Relaxed structures: Zn13Al2

One point defect at a time was put into Zn13Al2: Zn vacancy (9-fold site); Al-on-Zn antisite (9-fold site). The perfect cell has 30 atoms. Its lattice was held, and the atoms relaxed.

A neutral Zn vacancy (9-fold site) in Zn13Al2 (R-3m), 30-atom cell, relaxed in r2SCAN:
29
Lattice="3.5417 6.1345 0 3.5417 -6.1345 0 -3.5417 2.0448 -11.4705" pbc="T T T"
Zn -1.284 -0.767 -10.401
Zn 1.271 -0.734 -10.403
Zn 0.022 1.496 -10.401
Al 0.007 4.085 -10.347
Zn -0.007 -2.578 -9.136
Zn -2.272 1.312 -9.114
Zn 2.229 1.295 -9.136
Zn 2.256 -1.303 -8.108
Zn 0.015 2.586 -8.051
Zn 1.31 4.829 -8.051
Zn -1.263 0.729 -6.863
Zn -0.01 -1.496 -6.761
Zn 1.291 0.757 -6.761
Al 3.505 2.066 -6.847
Zn 2.478 -1.43 -5.545
Zn 4.791 1.323 -4.704
Al -0.056 0.033 -4.548
Zn 2.31 1.217 -4.435
Zn 3.642 3.526 -4.435
Zn 2.646 -2.995 -3.471
Zn 3.917 -0.794 -3.471
Zn 5.596 0.859 -2.354
Zn 1.037 0.894 -2.263
Zn 3.285 4.789 -2.263
Al 3.58 -2.067 -1.177
Zn 3.388 0.591 -1.207
Zn 2.222 2.807 -1.233
Zn 4.724 2.905 -1.207
Zn 1.194 -0.689 -0.209

A neutral Zn vacancy (9-fold site) in Zn13Al2 (R-3m), 30-atom cell, relaxed in PBEsol:
29
Lattice="3.5196 6.0962 0 3.5196 -6.0962 0 -3.5196 2.0321 -11.4427" pbc="T T T"
Zn -1.289 -0.762 -10.389
Zn 1.252 -0.723 -10.396
Zn 0.015 1.497 -10.389
Al -0.007 4.068 -10.335
Zn -0.005 -2.564 -9.128
Zn -2.242 1.294 -9.076
Zn 2.218 1.287 -9.128
Zn 2.23 -1.287 -8.106
Zn 0.019 2.571 -8.021
Zn 1.302 4.794 -8.021
Zn -1.242 0.717 -6.836
Al 3.499 2.044 -6.832
Zn 0.004 -1.499 -6.727
Zn 1.3 0.746 -6.727
Zn 2.542 -1.468 -5.57
Zn 4.763 1.314 -4.691
Al -0.047 0.027 -4.525
Zn 2.299 1.207 -4.377
Zn 3.624 3.502 -4.377
Zn 2.722 -3.03 -3.5
Zn 3.985 -0.842 -3.5
Zn 5.529 0.872 -2.32
Zn 0.985 0.912 -2.24
Zn 3.222 4.787 -2.24
Al 3.531 -2.038 -1.187
Zn 3.323 0.584 -1.23
Zn 2.19 2.8 -1.245
Zn 4.675 2.926 -1.23
Zn 1.105 -0.638 -0.165

A neutral Al-on-Zn antisite (9-fold site) in Zn13Al2 (R-3m), 30-atom cell, relaxed in r2SCAN:
30
Lattice="3.5417 6.1345 0 3.5417 -6.1345 0 -3.5417 2.0448 -11.4705" pbc="T T T"
Zn 2.406 2.701 -11.269
Zn -1.196 -0.801 -10.377
Zn 1.335 -0.771 -10.359
Zn 0.095 1.436 -10.377
Al 0.021 4.077 -10.34
Zn 0.138 -2.678 -9.165
Zn 2.388 1.219 -9.165
Zn -2.097 1.211 -9.117
Zn 2.305 -1.331 -8.1
Zn 0.025 2.58 -8.047
Zn 1.32 4.823 -8.047
Zn 0.022 -1.529 -6.902
Zn 1.335 0.745 -6.902
Al 3.642 1.987 -6.914
Zn -1.187 0.685 -6.809
Zn 2.435 -1.406 -5.556
Zn 2.371 1.218 -4.69
Zn 3.672 3.472 -4.69
Al 0.039 -0.023 -4.619
Zn 4.899 1.261 -4.63
Zn 2.357 -2.866 -3.405
Zn 3.66 -0.608 -3.405
Al 1.453 3.251 -3.394
Zn 5.867 0.702 -2.359
Zn 1.358 0.711 -2.343
Zn 3.605 4.603 -2.343
Al 3.607 -2.083 -1.137
Zn 3.575 0.521 -1.136
Zn 2.338 2.74 -1.06
Zn 4.878 2.779 -1.136

A neutral Al-on-Zn antisite (9-fold site) in Zn13Al2 (R-3m), 30-atom cell, relaxed in PBEsol:
30
Lattice="3.5196 6.0962 0 3.5196 -6.0962 0 -3.5196 2.0321 -11.4427" pbc="T T T"
Zn 2.468 2.639 -11.282
Zn -1.196 -0.795 -10.343
Zn 1.323 -0.764 -10.348
Zn 0.09 1.433 -10.343
Al 0.027 4.049 -10.305
Zn 0.126 -2.651 -9.141
Zn -2.1 1.212 -9.11
Zn 2.358 1.217 -9.141
Zn 2.273 -1.312 -8.093
Zn 0.019 2.571 -8.005
Zn 1.302 4.794 -8.005
Zn 0.025 -1.515 -6.875
Zn 1.324 0.736 -6.875
Al 3.613 1.978 -6.895
Zn -1.184 0.684 -6.796
Zn 2.517 -1.453 -5.582
Zn 2.353 1.205 -4.676
Zn 3.652 3.456 -4.676
Al 0.047 -0.027 -4.597
Zn 4.867 1.254 -4.624
Zn 2.321 -2.841 -3.389
Zn 3.621 -0.59 -3.389
Al 1.426 3.241 -3.423
Zn 5.819 0.704 -2.365
Zn 1.345 0.707 -2.319
Zn 3.58 4.578 -2.319
Al 3.579 -2.066 -1.136
Zn 3.555 0.522 -1.119
Zn 2.317 2.726 -1.071
Zn 4.845 2.756 -1.119
